Relaxed structures: NiCu

In NiCu, every Cu atom was replaced by Fe or Pt. Each began in the structure of NiCu, and the atoms and the lattice relaxed within its symmetry.

NiCu (I41/amd), relaxed in PBE (VASP):
{"group": "I4_1/amd", "origin": 2, "cell": {"a": 3.582, "c": 7.081}, "sites": [["Cu", "4a", 0, 0.25, 0.875], ["Ni", "4b", 0, 0.25, 0.375]]}

NiFe (I41/amd), spin-polarized, relaxed in PBE (VASP) (doubtful):
{"group": "I4_1/amd", "origin": 2, "cell": {"a": 3.553, "c": 7.209}, "sites": [["Fe", "4a", 0, 0.25, 0.875], ["Ni", "4b", 0, 0.25, 0.375]]}

NiPt (I41/amd), spin-polarized, relaxed in PBE (VASP):
{"group": "I4_1/amd", "origin": 2, "cell": {"a": 3.741, "c": 7.678}, "sites": [["Ni", "4b", 0, 0.25, 0.375], ["Pt", "4a", 0, 0.25, 0.875]]}

NiPt (I41/amd), held on the lattice of NiCu, spin-polarized, relaxed in PBE (VASP):
{"group": "I4_1/amd", "origin": 2, "cell": {"a": 3.582, "c": 7.081}, "sites": [["Ni", "4b", 0, 0.25, 0.375], ["Pt", "4a", 0, 0.25, 0.875]]}
